Relaxed structures: Ca3MnNiO6

One point defect at a time was put into Ca3MnNiO6: Ni-on-Mn antisite; Ni vacancy; Mn-on-Ni antisite. The perfect cell has 44 atoms. Its lattice was held, and the atoms relaxed.

Ca3MnNiO6 (R-3c), spin-polarized, not the ground state, relaxed in r2SCAN:
{"group": "R-3c", "cell": {"a": 9.105, "c": 10.491}, "sites": [["Ca", "18e", 0, 0.3622, 0.75], ["Mn", "6b", 0, 0, 0], ["Ni", "6a", 0, 0, 0.25], ["O", "36f", 0.0305, 0.18, 0.8915]]}

A neutral Ni-on-Mn antisite in Ca3MnNiO6 (R-3c), 44-atom cell, spin-polarized, not the ground state, relaxed in r2SCAN:
{"group": "R-3", "cell": {"a": 9.105, "c": 20.982}, "sites": [["Ca", "18f", 0.0013, 0.6378, 0.8749], ["Ca", "18f", 0.0024, 0.3646, 0.6251], ["Mn", "3b", 0, 0, 0.5], ["Mn", "6c", 0, 0, 0.2502], ["Ni", "3a", 0, 0, 0], ["Ni", "6c", 0, 0, 0.1251], ["Ni", "6c", 0, 0, 0.375], ["O", "18f", 0.0292, 0.1769, 0.054], ["O", "18f", 0.0296, 0.8496, 0.8041], ["O", "18f", 0.0304, 0.8503, 0.3043], ["O", "18f", 0.0336, 0.1813, 0.5543]]}

A neutral Ni-on-Mn antisite in Ca3MnNiO6 (R-3c), 44-atom cell, spin-polarized, not the ground state, relaxed in PBEsol:
{"group": "R-3", "cell": {"a": 9.035, "c": 20.864}, "sites": [["Ca", "18f", 0.0015, 0.6374, 0.8748], ["Ca", "18f", 0.0026, 0.365, 0.6251], ["Mn", "3b", 0, 0, 0.5], ["Mn", "6c", 0, 0, 0.2504], ["Ni", "3a", 0, 0, 0], ["Ni", "6c", 0, 0, 0.1258], ["Ni", "6c", 0, 0, 0.375], ["O", "18f", 0.0279, 0.1768, 0.0544], ["O", "18f", 0.0281, 0.8482, 0.8042], ["O", "18f", 0.0293, 0.8493, 0.3046], ["O", "18f", 0.0327, 0.1814, 0.5545]]}

A neutral Ni vacancy in Ca3MnNiO6 (R-3c), 44-atom cell, spin-polarized, not the ground state, relaxed in r2SCAN:
{"group": "R32", "cell": {"a": 9.105, "c": 20.982}, "sites": [["Ca", "9d", 0, 0.6409, 0], ["Ca", "9e", 0, 0.6447, 0.5], ["Ca", "18f", 0.0087, 0.3676, 0.2493], ["Mn", "6c", 0, 0, 0.1247], ["Mn", "6c", 0, 0, 0.3792], ["Ni", "3a", 0, 0, 0], ["Ni", "6c", 0, 0, 0.2519], ["O", "18f", 0.0188, 0.8368, 0.4235], ["O", "18f", 0.0206, 0.1732, 0.6824], ["O", "18f", 0.03, 0.1783, 0.1806], ["O", "18f", 0.0371, 0.8567, 0.9292]]}

A neutral Ni vacancy in Ca3MnNiO6 (R-3c), 44-atom cell, spin-polarized, not the ground state, relaxed in PBEsol:
{"group": "R32", "cell": {"a": 9.035, "c": 20.864}, "sites": [["Ca", "9d", 0, 0.6407, 0], ["Ca", "9e", 0, 0.6444, 0.5], ["Ca", "18f", 0.0092, 0.3668, 0.2495], ["Mn", "6c", 0, 0, 0.1247], ["Mn", "6c", 0, 0, 0.3789], ["Ni", "3a", 0, 0, 0], ["Ni", "6c", 0, 0, 0.2516], ["O", "18f", 0.0181, 0.8364, 0.4237], ["O", "18f", 0.0221, 0.1735, 0.6821], ["O", "18f", 0.0338, 0.1804, 0.1798], ["O", "18f", 0.0393, 0.8586, 0.9298]]}

A neutral Mn-on-Ni antisite in Ca3MnNiO6 (R-3c), 44-atom cell, spin-polarized, not the ground state, relaxed in r2SCAN:
{"group": "R32", "cell": {"a": 9.105, "c": 20.982}, "sites": [["Ca", "9d", 0, 0.6402, 0], ["Ca", "9e", 0, 0.635, 0.5], ["Ca", "18f", 0.0025, 0.3636, 0.2503], ["Mn", "3b", 0, 0, 0.5], ["Mn", "6c", 0, 0, 0.1244], ["Mn", "6c", 0, 0, 0.3728], ["Ni", "3a", 0, 0, 0], ["Ni", "6c", 0, 0, 0.2489], ["O", "18f", 0.0211, 0.8424, 0.4271], ["O", "18f", 0.027, 0.1786, 0.6805], ["O", "18f", 0.0331, 0.1817, 0.1788], ["O", "18f", 0.0355, 0.8543, 0.9295]]}

A neutral Mn-on-Ni antisite in Ca3MnNiO6 (R-3c), 44-atom cell, spin-polarized, not the ground state, relaxed in PBEsol:
{"group": "R32", "cell": {"a": 9.035, "c": 20.864}, "sites": [["Ca", "9d", 0, 0.6394, 0], ["Ca", "9e", 0, 0.6344, 0.5], ["Ca", "18f", 0.0015, 0.3634, 0.2503], ["Mn", "3b", 0, 0, 0.5], ["Mn", "6c", 0, 0, 0.1245], ["Mn", "6c", 0, 0, 0.3727], ["Ni", "3a", 0, 0, 0], ["Ni", "6c", 0, 0, 0.2491], ["O", "18f", 0.0205, 0.8425, 0.428], ["O", "18f", 0.0262, 0.1791, 0.6802], ["O", "18f", 0.0314, 0.1814, 0.1791], ["O", "18f", 0.0337, 0.8525, 0.9297]]}
